Relaxed structures: Cd7ZnSe8

In Cd7ZnSe8, one Se atom in 16 (site 1 of 8) was replaced by Cl, As or Br. All runs used one cell of 32 atoms, in which the atoms and the lattice relaxed.

Cd7ZnSe8 (Cm), relaxed in r2SCAN:
{"group": "Cm", "cell": {"a": 29.063, "b": 4.289, "c": 7.449, "beta": 104.84}, "sites": [["Cd", "2a", 0.0013, 0.5, 0.8347], ["Cd", "2a", 0.1268, 0, 0.789], ["Cd", "2a", 0.127, 0.5, 0.2977], ["Cd", "2a", 0.2509, 0.5, 0.0856], ["Cd", "2a", 0.3715, 0.5, 0.5426], ["Cd", "2a", 0.3735, 0, 0.0353], ["Cd", "2a", 0.4982, 0.5, 0.331], ["Se", "2a", 0.0323, 0.5, 0.201], ["Se", "2a", 0.0324, 0, 0.6957], ["Se", "2a", 0.1565, 0.5, 0.991], ["Se", "2a", 0.1621, 0, 0.4947], ["Se", "2a", 0.2767, 0.5, 0.4599], ["Se", "2a", 0.279, 0, 0.9284], ["Se", "2a", 0.4038, 0.5, 0.2395], ["Se", "2a", 0.4066, 0, 0.7377], ["Zn", "2a", 0.25, 0, 0.5844]]}

Cd7ZnSe8 (Cm), relaxed in PBEsol:
{"group": "Cm", "cell": {"a": 28.828, "b": 4.254, "c": 7.386, "beta": 104.84}, "sites": [["Cd", "2a", 0.0018, 0, 0.6689], ["Cd", "2a", 0.1265, 0.5, 0.9645], ["Cd", "2a", 0.1285, 0, 0.4575], ["Cd", "2a", 0.2491, 0, 0.9143], ["Cd", "2a", 0.3731, 0, 0.7024], ["Cd", "2a", 0.3733, 0.5, 0.211], ["Cd", "2a", 0.4988, 0, 0.1653], ["Se", "2a", 0.0934, 0.5, 0.2625], ["Se", "2a", 0.0962, 0, 0.7604], ["Se", "2a", 0.2209, 0.5, 0.0709], ["Se", "2a", 0.2232, 0, 0.5404], ["Se", "2a", 0.3381, 0.5, 0.5055], ["Se", "2a", 0.3434, 0, 0.009], ["Se", "2a", 0.4676, 0.5, 0.3041], ["Se", "2a", 0.4677, 0, 0.799], ["Zn", "2a", 0.2499, 0.5, 0.4158]]}

Cd7ZnSe8 (Cm), relaxed in r2SCAN+D3(BJ)-ATM:
{"group": "Cm", "cell": {"a": 28.951, "b": 4.269, "c": 7.417, "beta": 104.83}, "sites": [["Cd", "2a", 0.002, 0, 0.6691], ["Cd", "2a", 0.1266, 0.5, 0.9649], ["Cd", "2a", 0.1286, 0, 0.4572], ["Cd", "2a", 0.2491, 0, 0.9141], ["Cd", "2a", 0.3731, 0, 0.7022], ["Cd", "2a", 0.3732, 0.5, 0.2112], ["Cd", "2a", 0.4986, 0, 0.1652], ["Se", "2a", 0.0933, 0.5, 0.2623], ["Se", "2a", 0.0963, 0, 0.7604], ["Se", "2a", 0.221, 0.5, 0.0718], ["Se", "2a", 0.2233, 0, 0.54], ["Se", "2a", 0.3379, 0.5, 0.5054], ["Se", "2a", 0.3434, 0, 0.0088], ["Se", "2a", 0.4676, 0.5, 0.3045], ["Se", "2a", 0.4677, 0, 0.7989], ["Zn", "2a", 0.25, 0.5, 0.4159]]}

Cl substituting for Se (site 1 of 8) in Cd7ZnSe8 (Cm), 1 in 16, relaxed in r2SCAN:
32
Lattice="-0.0005 8.6017 0 1.9187 -4.301 -7.2574 -14.5623 2.1512 0.0031" pbc="T T T"
Se -2.672 -2.162 -7.188
Se -2.675 2.164 -7.193
Se -6.365 -0.003 -6.712
Cl -6.356 4.302 -6.701
Cd 1.529 -2.149 -6.067
Cd 1.571 2.15 -6.06
Cd -2.166 0.004 -5.733
Cd -2.159 4.299 -5.715
Se -10.454 0.001 -5.362
Se -10.401 4.301 -5.349
Se 0.397 0.008 -5.043
Se 0.4 4.294 -5.036
Zn -6.098 0 -4.229
Zn -6.161 4.301 -4.063
Cd -9.793 2.133 -3.958
Cd -9.795 6.47 -3.959
Se -3.733 -0.001 -3.585
Se -3.764 4.303 -3.59
Se -7.183 2.134 -3.364
Se -7.185 6.469 -3.368
Cd -13.879 2.154 -2.404
Cd -13.873 6.451 -2.396
Cd -3.118 2.151 -2.147
Cd -3.11 6.452 -2.144
Se -11.275 2.168 -1.747
Se -11.271 6.437 -1.744
Se -0.549 2.152 -1.453
Se -0.539 6.451 -1.447
Cd -7.113 2.247 -0.682
Cd -7.115 6.344 -0.689
Cd -10.947 8.605 -0.313
Cd -10.836 4.3 -0.237

Cl substituting for Se (site 1 of 8) in Cd7ZnSe8 (Cm), 1 in 16, relaxed in PBEsol:
32
Lattice="-0.0007 8.5348 0.0004 1.9023 -4.2679 -7.1916 -14.4407 2.1348 0.0021" pbc="T T T"
Se -2.645 -2.147 -7.121
Se -2.651 2.148 -7.125
Se -6.317 -0.004 -6.652
Cl -6.305 4.269 -6.641
Cd 1.513 -2.132 -6.013
Cd 1.561 2.132 -6.005
Cd -2.149 0.004 -5.682
Cd -2.139 4.265 -5.658
Se -10.371 0.001 -5.314
Se -10.315 4.268 -5.296
Se 0.394 0.009 -4.998
Se 0.4 4.259 -4.99
Zn -6.052 0 -4.185
Zn -6.117 4.268 -4.056
Cd -9.712 2.114 -3.921
Cd -9.714 6.422 -3.922
Se -3.731 4.269 -3.556
Se -3.697 0 -3.549
Se -7.126 2.115 -3.332
Se -7.129 6.42 -3.337
Cd -13.763 2.135 -2.382
Cd -13.755 6.403 -2.373
Cd -3.089 2.136 -2.128
Cd -3.086 6.4 -2.125
Se -11.184 2.151 -1.732
Se -11.178 6.387 -1.727
Se -0.542 2.136 -1.442
Se -0.537 6.4 -1.434
Cd -7.051 2.235 -0.676
Cd -7.055 6.289 -0.683
Cd -10.85 8.539 -0.307
Cd -10.748 4.266 -0.237

Cl substituting for Se (site 1 of 8) in Cd7ZnSe8 (Cm), 1 in 16, relaxed in HSE06:
32
Lattice="0.0002 8.6368 -0.0005 1.9242 -4.3179 -7.2742 -14.5886 2.1588 0.0076" pbc="T T T"
Se -2.666 -2.169 -7.198
Se -2.666 2.168 -7.202
Se -6.37 0.001 -6.738
Cl -6.373 4.315 -6.727
Cd 1.549 -2.159 -6.077
Cd 1.575 2.16 -6.07
Cd -2.162 0.002 -5.742
Cd -2.163 4.315 -5.73
Se -10.456 0 -5.369
Se -10.418 4.319 -5.353
Se 0.409 0.005 -5.059
Se 0.406 4.315 -5.056
Zn -6.112 -0.001 -4.237
Zn -6.17 4.319 -4.086
Cd -9.815 2.142 -3.959
Cd -9.815 6.495 -3.96
Se -3.727 -0.002 -3.587
Se -3.755 4.32 -3.591
Se -7.201 2.145 -3.361
Se -7.202 6.492 -3.36
Cd -13.916 2.163 -2.41
Cd -13.914 6.473 -2.406
Cd -3.123 2.157 -2.148
Cd -3.113 6.479 -2.146
Se -11.308 2.177 -1.748
Se -11.307 6.459 -1.747
Se -0.548 2.16 -1.452
Se -0.534 6.478 -1.448
Cd -7.113 2.27 -0.682
Cd -7.116 6.372 -0.68
Cd -11.003 8.637 -0.323
Cd -10.852 4.317 -0.242

As substituting for Se (site 1 of 8) in Cd7ZnSe8 (Cm), 1 in 16, relaxed in r2SCAN:
32
Lattice="0.0003 8.4881 -0.0016 1.9167 -4.2426 -7.224 -14.6051 2.1215 -0.0121" pbc="T T T"
Se -2.671 -2.116 -7.185
Se -2.663 2.117 -7.181
Se -6.359 0.003 -6.729
As -6.409 4.244 -6.675
Cd 1.59 -2.123 -6.019
Cd 1.55 2.126 -6.019
Cd -2.188 -0.003 -5.691
Cd -2.197 4.248 -5.698
Se -10.445 0 -5.358
Se -10.492 4.245 -5.368
Se 0.372 -0.007 -5.012
Se 0.367 4.255 -5.014
Zn -6.159 4.243 -4.258
Zn -6.207 0.001 -4.234
Cd -9.81 2.138 -3.93
Cd -9.811 6.351 -3.928
Se -3.803 0 -3.598
Se -3.775 4.244 -3.573
Se -7.211 2.124 -3.319
Se -7.21 6.365 -3.319
Cd -13.91 2.124 -2.402
Cd -13.923 6.365 -2.404
Cd -3.121 2.112 -2.153
Cd -3.12 6.377 -2.156
Se -11.348 2.116 -1.76
Se -11.357 6.371 -1.763
Se -0.566 2.119 -1.431
Se -0.567 6.371 -1.435
Cd -7.157 2.039 -0.62
Cd -7.149 6.449 -0.619
Cd -10.826 4.246 -0.283
Cd -10.776 8.485 -0.246

As substituting for Se (site 1 of 8) in Cd7ZnSe8 (Cm), 1 in 16, relaxed in PBEsol:
32
Lattice="0.0006 8.4148 -0.0019 1.9013 -4.2056 -7.1644 -14.487 2.1027 -0.0115" pbc="T T T"
Se -2.652 -2.096 -7.129
Se -2.643 2.097 -7.125
Se -6.305 0.003 -6.678
As -6.36 4.207 -6.621
Cd 1.581 -2.104 -5.968
Cd 1.538 2.108 -5.966
Cd -2.181 4.212 -5.655
Cd -2.17 -0.003 -5.644
Se -10.358 -0.001 -5.313
Se -10.406 4.208 -5.326
Se 0.369 -0.008 -4.97
Se 0.361 4.22 -4.974
Zn -6.162 0.001 -4.2
Zn -6.114 4.207 -4.217
Cd -9.73 2.12 -3.896
Cd -9.73 6.295 -3.894
Se -3.77 0 -3.568
Se -3.742 4.207 -3.544
Se -7.155 2.107 -3.287
Se -7.154 6.309 -3.287
Cd -13.796 2.106 -2.382
Cd -13.81 6.308 -2.385
Cd -3.092 2.094 -2.135
Cd -3.088 6.322 -2.138
Se -11.256 2.098 -1.745
Se -11.266 6.315 -1.749
Se -0.56 2.101 -1.418
Se -0.559 6.316 -1.421
Cd -7.103 2.019 -0.614
Cd -7.093 6.395 -0.614
Cd -10.734 4.209 -0.279
Cd -10.692 8.411 -0.248

As substituting for Se (site 1 of 8) in Cd7ZnSe8 (Cm), 1 in 16, relaxed in HSE06:
32
Lattice="-0.0001 8.4792 -0.0005 1.9294 -4.2392 -7.2693 -14.6451 2.12 0.0028" pbc="T T T"
Se -2.666 -2.119 -7.226
Se -2.659 2.119 -7.222
Se -6.375 0.002 -6.771
As -6.442 4.239 -6.695
Cd 1.598 -2.121 -6.056
Cd 1.563 2.122 -6.05
Cd -2.185 -0.003 -5.726
Cd -2.192 4.243 -5.718
Se -10.467 0 -5.388
Se -10.512 4.241 -5.389
Se 0.377 -0.009 -5.036
Se 0.376 4.249 -5.037
Zn -6.165 4.24 -4.26
Zn -6.204 0 -4.247
Cd -9.851 2.133 -3.943
Cd -9.852 6.348 -3.941
Se -3.789 0 -3.617
Se -3.763 4.24 -3.585
Se -7.241 2.115 -3.333
Se -7.241 6.365 -3.332
Cd -13.955 2.121 -2.405
Cd -13.967 6.36 -2.405
Cd -3.122 2.11 -2.154
Cd -3.12 6.37 -2.154
Se -11.382 2.116 -1.765
Se -11.39 6.364 -1.766
Se -0.563 2.116 -1.428
Se -0.564 6.364 -1.427
Cd -7.149 2.041 -0.645
Cd -7.142 6.438 -0.643
Cd -10.873 4.241 -0.279
Cd -10.832 8.478 -0.243

Br substituting for Se (site 1 of 8) in Cd7ZnSe8 (Cm), 1 in 16, relaxed in r2SCAN:
32
Lattice="-0.0004 8.6203 -0.0003 1.9187 -4.31 -7.2732 -14.6051 2.1558 -0.0084" pbc="T T T"
Se -2.671 -2.159 -7.202
Se -2.665 2.16 -7.206
Br -6.384 4.309 -6.761
Se -6.395 0 -6.724
Cd 1.542 -2.159 -6.073
Cd 1.557 2.159 -6.067
Cd -2.165 0.003 -5.735
Cd -2.185 4.31 -5.73
Se -10.481 0 -5.38
Se -10.455 4.312 -5.369
Se 0.399 0.003 -5.057
Se 0.382 4.307 -5.055
Zn -6.109 -0.001 -4.236
Cd -9.827 2.142 -3.98
Zn -6.167 4.312 -4
Cd -9.827 6.48 -3.978
Se -3.742 -0.002 -3.59
Se -3.764 4.313 -3.579
Se -7.208 2.138 -3.377
Se -7.209 6.483 -3.378
Cd -13.931 2.167 -2.428
Cd -13.933 6.456 -2.427
Cd -3.117 2.149 -2.149
Cd -3.097 6.472 -2.145
Se -11.327 2.19 -1.776
Se -11.33 6.433 -1.776
Se -0.553 2.155 -1.447
Se -0.528 6.466 -1.447
Cd -7.094 2.318 -0.713
Cd -7.088 6.297 -0.716
Cd -11.091 8.622 -0.367
Cd -10.87 4.311 -0.248

Br substituting for Se (site 1 of 8) in Cd7ZnSe8 (Cm), 1 in 16, relaxed in PBEsol:
32
Lattice="-0.0007 8.5542 -0.0001 1.9031 -4.2772 -7.2084 -14.4729 2.1398 -0.0049" pbc="T T T"
Se -2.641 -2.142 -7.136
Se -2.638 2.144 -7.14
Se -6.337 0 -6.663
Br -6.322 4.276 -6.696
Cd 1.526 -2.141 -6.02
Cd 1.547 2.141 -6.013
Cd -2.146 0.003 -5.685
Cd -2.165 4.276 -5.677
Se -10.388 0 -5.328
Se -10.359 4.279 -5.312
Se 0.397 0.003 -5.012
Se 0.382 4.273 -5.012
Zn -6.057 0 -4.191
Zn -6.118 4.278 -3.99
Cd -9.737 2.124 -3.94
Cd -9.737 6.432 -3.939
Se -3.7 -0.001 -3.554
Se -3.725 4.28 -3.546
Se -7.144 2.119 -3.343
Se -7.145 6.436 -3.345
Cd -13.803 2.148 -2.402
Cd -13.805 6.409 -2.401
Cd -3.088 2.135 -2.129
Cd -3.072 6.421 -2.126
Se -11.224 2.174 -1.756
Se -11.226 6.384 -1.756
Se -0.544 2.139 -1.437
Se -0.523 6.416 -1.435
Cd -7.034 2.296 -0.702
Cd -7.031 6.253 -0.705
Cd -10.982 8.556 -0.357
Cd -10.773 4.278 -0.243

Br substituting for Se (site 1 of 8) in Cd7ZnSe8 (Cm), 1 in 16, relaxed in r2SCAN+D3(BJ)-ATM:
32
Lattice="-0.0004 8.5811 -0.0007 1.9104 -4.29 -7.2416 -14.5432 2.146 -0.0089" pbc="T T T"
Se -2.662 -2.149 -7.172
Se -2.658 2.152 -7.179
Se -6.369 0 -6.69
Br -6.357 4.289 -6.726
Cd 1.528 -2.148 -6.049
Cd 1.551 2.149 -6.042
Cd -2.158 0.004 -5.712
Cd -2.177 4.29 -5.705
Se -10.445 0 -5.357
Se -10.412 4.292 -5.345
Se 0.395 0.005 -5.033
Se 0.379 4.287 -5.032
Zn -6.082 -0.001 -4.213
Cd -9.782 2.131 -3.964
Zn -6.144 4.292 -3.992
Cd -9.783 6.452 -3.963
Se -3.725 -0.002 -3.573
Se -3.75 4.294 -3.566
Se -7.177 2.127 -3.365
Se -7.179 6.456 -3.367
Cd -13.866 2.157 -2.416
Cd -13.866 6.427 -2.415
Cd -3.103 2.141 -2.14
Cd -3.082 6.442 -2.136
Se -11.274 2.18 -1.768
Se -11.275 6.403 -1.768
Se -0.549 2.146 -1.444
Se -0.523 6.437 -1.441
Cd -7.07 2.305 -0.711
Cd -7.067 6.27 -0.714
Cd -11.033 8.583 -0.362
Cd -10.824 4.292 -0.243

Br substituting for Se (site 1 of 8) in Cd7ZnSe8 (Cm), 1 in 16, relaxed in HSE06:
32
Lattice="-0.0004 8.6541 0.0002 1.9251 -4.3273 -7.293 -14.6246 2.1642 -0.0006" pbc="T T T"
Se -2.664 -2.167 -7.214
Se -2.657 2.165 -7.217
Se -6.396 0.002 -6.753
Br -6.391 4.327 -6.781
Cd 1.559 -2.167 -6.087
Cd 1.563 2.167 -6.081
Cd -2.16 0 -5.748
Cd -2.183 4.326 -5.747
Se -10.478 -0.001 -5.388
Se -10.464 4.329 -5.375
Se 0.411 0.001 -5.073
Se 0.392 4.326 -5.074
Zn -6.119 0 -4.246
Cd -9.845 2.151 -3.981
Zn -6.171 4.328 -4.021
Cd -9.845 6.504 -3.979
Se -3.732 -0.003 -3.593
Se -3.751 4.329 -3.582
Se -7.223 2.149 -3.371
Se -7.224 6.505 -3.37
Cd -13.961 2.176 -2.431
Cd -13.964 6.48 -2.432
Cd -3.122 2.156 -2.149
Cd -3.103 6.497 -2.146
Se -11.353 2.197 -1.774
Se -11.356 6.459 -1.775
Se -0.551 2.163 -1.448
Se -0.525 6.491 -1.448
Cd -7.098 2.328 -0.706
Cd -7.092 6.327 -0.706
Cd -11.129 8.655 -0.37
Cd -10.883 4.328 -0.251
